Relaxed structures: CoPd2Ni3

A uniaxial stress strained CoPd2Ni3 along [001]. Positive strain is tensile. Indices refer to the conventional cell of the ordered crystal (C2). The atoms and the rest of the lattice relaxed, so that the only stress is the imposed one.

CoPd2Ni3 (C2), -1% uniaxial strain along [001], spin-polarized, relaxed in PBEsol (VASP):
{"group": "C2", "cell": {"a": 7.749, "b": 4.51, "c": 4.815, "beta": 121.54}, "sites": [["Co", "2a", 0, 0.1095, 0], ["Ni", "2b", 0, 0.2523, 0.5], ["Ni", "4c", 0.1776, 0.5675, 0.9979], ["Pd", "4c", 0.1607, 0.7517, 0.481]]}

CoPd2Ni3 (C2), -2% uniaxial strain along [001], spin-polarized, relaxed in PBEsol (VASP):
{"group": "C2", "cell": {"a": 7.742, "b": 4.532, "c": 4.767, "beta": 121.15}, "sites": [["Co", "2a", 0, 0.1132, 0], ["Ni", "2b", 0, 0.2531, 0.5], ["Ni", "4c", 0.1791, 0.5639, 0.9968], ["Pd", "4c", 0.1599, 0.7529, 0.4774]]}

CoPd2Ni3 (C2), -3% uniaxial strain along [001], spin-polarized, relaxed in PBEsol (VASP):
{"group": "C2", "cell": {"a": 7.717, "b": 4.543, "c": 4.718, "beta": 120.34}, "sites": [["Co", "2a", 0, 0.1101, 0], ["Ni", "2b", 0, 0.2542, 0.5], ["Ni", "4c", 0.1768, 0.563, 0.995], ["Pd", "4c", 0.161, 0.7549, 0.4794]]}

CoPd2Ni3 (C2), -3% uniaxial strain along [001], other dimensions held, spin-polarized, relaxed in PBEsol (VASP):
{"group": "C2", "cell": {"a": 7.692, "b": 4.492, "c": 4.718, "beta": 121.19}, "sites": [["Co", "2a", 0, 0.1136, 0], ["Ni", "2b", 0, 0.2529, 0.5], ["Ni", "4c", 0.1794, 0.564, 0.9967], ["Pd", "4c", 0.1595, 0.7528, 0.4764]]}
